Relaxed structures: CsPbI3

Biaxial strain was applied to CsPbI3 in the (001) plane. Positive strain is tensile. The atoms and the rest of the lattice relaxed, so that the only stress is the imposed one.

CsPbI3 (Pnma), -0.75% biaxial strain in the (001) plane, relaxed in HSE06 (VASP):
{"group": "Pnma", "cell": {"a": 10.734, "b": 4.824, "c": 18.199}, "sites": [["Cs", "4c", 0.0788, 0.25, 0.8271], ["I", "4c", 0.0275, 0.75, 0.3906], ["I", "4c", 0.1639, 0.75, 0.9982], ["I", "4c", 0.2061, 0.25, 0.2113], ["Pb", "4c", 0.1624, 0.75, 0.5599]]}

CsPbI3 (Pnma), -0.75% biaxial strain in the (001) plane, relaxed in PBEsol (Quantum ESPRESSO):
{"group": "Pnma", "cell": {"a": 10.313, "b": 4.717, "c": 17.709}, "sites": [["Cs", "4c", 0.0813, 0.25, 0.828], ["I", "4c", 0.0353, 0.75, 0.3869], ["I", "4c", 0.1585, 0.75, 0.9985], ["I", "4c", 0.2017, 0.25, 0.2147], ["Pb", "4c", 0.1605, 0.75, 0.5604]]}

CsPbI3 (Pnma), -0.75% biaxial strain in the (001) plane, relaxed in r2SCAN (VASP):
{"group": "Pnma", "cell": {"a": 10.595, "b": 4.813, "c": 18.135}, "sites": [["Cs", "4c", 0.0821, 0.25, 0.8282], ["I", "4c", 0.0314, 0.75, 0.3883], ["I", "4c", 0.1626, 0.75, 0.9983], ["I", "4c", 0.2034, 0.25, 0.2118], ["Pb", "4c", 0.1611, 0.75, 0.5605]]}

CsPbI3 (Pnma), +0.75% biaxial strain in the (001) plane, relaxed in HSE06 (VASP):
{"group": "Pnma", "cell": {"a": 10.896, "b": 4.897, "c": 17.97}, "sites": [["Cs", "4c", 0.0734, 0.25, 0.8267], ["I", "4c", 0.0213, 0.75, 0.391], ["I", "4c", 0.1662, 0.75, 0.9973], ["I", "4c", 0.2083, 0.25, 0.213], ["Pb", "4c", 0.1635, 0.75, 0.5595]]}

CsPbI3 (Pnma), +0.75% biaxial strain in the (001) plane, relaxed in PBEsol (Quantum ESPRESSO):
{"group": "Pnma", "cell": {"a": 10.468, "b": 4.789, "c": 17.486}, "sites": [["Cs", "4c", 0.0792, 0.25, 0.8277], ["I", "4c", 0.0294, 0.75, 0.3875], ["I", "4c", 0.1606, 0.75, 0.998], ["I", "4c", 0.2014, 0.25, 0.2165], ["Pb", "4c", 0.1622, 0.75, 0.5605]]}

CsPbI3 (Pnma), +0.75% biaxial strain in the (001) plane, relaxed in r2SCAN (VASP):
{"group": "Pnma", "cell": {"a": 10.755, "b": 4.885, "c": 17.906}, "sites": [["Cs", "4c", 0.0791, 0.25, 0.8279], ["I", "4c", 0.0258, 0.75, 0.3888], ["I", "4c", 0.1647, 0.75, 0.9976], ["I", "4c", 0.2039, 0.25, 0.2135], ["Pb", "4c", 0.1624, 0.75, 0.5604]]}

CsPbI3 (Pnma), +1.5% biaxial strain in the (001) plane, relaxed in HSE06 (VASP):
{"group": "Pnma", "cell": {"a": 10.977, "b": 4.933, "c": 17.861}, "sites": [["Cs", "4c", 0.0706, 0.25, 0.8267], ["I", "4c", 0.0182, 0.75, 0.3913], ["I", "4c", 0.1673, 0.75, 0.9968], ["I", "4c", 0.2095, 0.25, 0.2139], ["Pb", "4c", 0.164, 0.75, 0.5594]]}

CsPbI3 (Pnma), +1.5% biaxial strain in the (001) plane, relaxed in PBEsol (Quantum ESPRESSO):
{"group": "Pnma", "cell": {"a": 10.546, "b": 4.824, "c": 17.377}, "sites": [["Cs", "4c", 0.0778, 0.25, 0.8276], ["I", "4c", 0.0264, 0.75, 0.3878], ["I", "4c", 0.1617, 0.75, 0.9977], ["I", "4c", 0.2016, 0.25, 0.2174], ["Pb", "4c", 0.1629, 0.75, 0.5605]]}

CsPbI3 (Pnma), +1.5% biaxial strain in the (001) plane, relaxed in r2SCAN (VASP):
{"group": "Pnma", "cell": {"a": 10.835, "b": 4.922, "c": 17.796}, "sites": [["Cs", "4c", 0.0771, 0.25, 0.8279], ["I", "4c", 0.023, 0.75, 0.3891], ["I", "4c", 0.1658, 0.75, 0.9972], ["I", "4c", 0.2045, 0.25, 0.2144], ["Pb", "4c", 0.163, 0.75, 0.5604]]}

CsPbI3 (Pnma), +1.5% biaxial strain in the (001) plane, other dimensions held, relaxed in HSE06 (VASP):
{"group": "Pnma", "cell": {"a": 10.977, "b": 4.933, "c": 18.088}, "sites": [["Cs", "4c", 0.0712, 0.25, 0.8262], ["I", "4c", 0.0187, 0.75, 0.3922], ["I", "4c", 0.1673, 0.75, 0.9971], ["I", "4c", 0.2102, 0.25, 0.2122], ["Pb", "4c", 0.164, 0.75, 0.5589]]}

CsPbI3 (Pnma), +1.5% biaxial strain in the (001) plane, other dimensions held, relaxed in PBEsol (Quantum ESPRESSO):
{"group": "Pnma", "cell": {"a": 10.546, "b": 4.824, "c": 17.595}, "sites": [["Cs", "4c", 0.0779, 0.25, 0.8273], ["I", "4c", 0.0272, 0.75, 0.3887], ["I", "4c", 0.1617, 0.75, 0.998], ["I", "4c", 0.2029, 0.25, 0.2159], ["Pb", "4c", 0.1627, 0.75, 0.5601]]}

CsPbI3 (Pnma), +1.5% biaxial strain in the (001) plane, other dimensions held, relaxed in r2SCAN (VASP):
{"group": "Pnma", "cell": {"a": 10.835, "b": 4.922, "c": 18.019}, "sites": [["Cs", "4c", 0.0774, 0.25, 0.8276], ["I", "4c", 0.0237, 0.75, 0.3901], ["I", "4c", 0.1657, 0.75, 0.9977], ["I", "4c", 0.2055, 0.25, 0.2129], ["Pb", "4c", 0.163, 0.75, 0.5601]]}
